Crystal record: Pd3AgO6 (Cmmm)

This crystal was modelled from Pt3AgO6 (Cmmm) by replacing Pt by Pd.

How was it computed?
r2SCAN: meta-GGA DFT (VASP), gave the structure
MACE-MPA-0: machine-learned potential, relaxed for itself

Computing times, on virtual CPUs of a shared Intel Xeon server
Method | k-points | One run
r2SCAN (VASP) | 6×6×10 | not given
r2SCAN (GPAW) | 6×6×10 | 17 min on 8 CPUs
OFR2 (VASP) | 6×6×10 | not given
MACE-MPA-0 | n/a | under 1 s on 1 CPU
PBEsol+DMFT (w2dynamics) | 12×6×6 | not given
One run is the wall time to compute the 10-atom cell from scratch, at fixed geometry with those k-points, plus any analysis of its bands, orbitals and charges, which differs between methods. DMFT's k-points and times are for primitive cells, which can have fewer atoms, and one run covers its bands and all the iterations of its loop.

The density of states is a broadened average over interpolated bands, and can be 20% or more from the value at the Fermi level itself.

Where are the atoms?
The crystal is orthorhombic (Cmmm). Its primitive cell in extended XYZ format, in Å:
10
Lattice="3.6298 -5.1104 0 3.6298 5.1104 0 0 0 3.0926" pbc="T T T"
O 3.63 -3.476 1.546
O 3.63 3.476 1.546
O 5.091 -1.318 0
O 2.169 1.318 0
O 5.091 1.318 0
O 2.169 -1.318 0
Ag 0 0 0
Pd 3.63 0 0
Pd 1.815 2.555 1.546
Pd 1.815 -2.555 1.546

What does the calculation predict?
Property | r2SCAN | MACE-MPA-0
Formation energy (eV/atom) | −0.536 | −0.505
Volume per atom (Å³) | 11.47 | 12.00
Bulk modulus (GPa) | n/a | 146
Density of states within 0.4 eV of E_F (states/eV per atom) | 0.33 | n/a

It has no band gap in r2SCAN, and the states at the Fermi level are mainly O p, Ag d and Pd d. Dynamical mean-field theory (PBEsol+DMFT in w2dynamics; U = 5.2 eV and J = 0.7 eV on Pd d; a static U of 8 eV on O p) describes the paramagnet at 600 K. Such results depend on U and J, and some true Mott insulators stay metals. The paramagnet is a Fermi liquid. It has a mass enhancement of 1.0 and no large unscreened d moment.

What is known of its stability?
At 0 K, MACE-MPA-0 finds no imaginary vibration in a supercell of 20 atoms.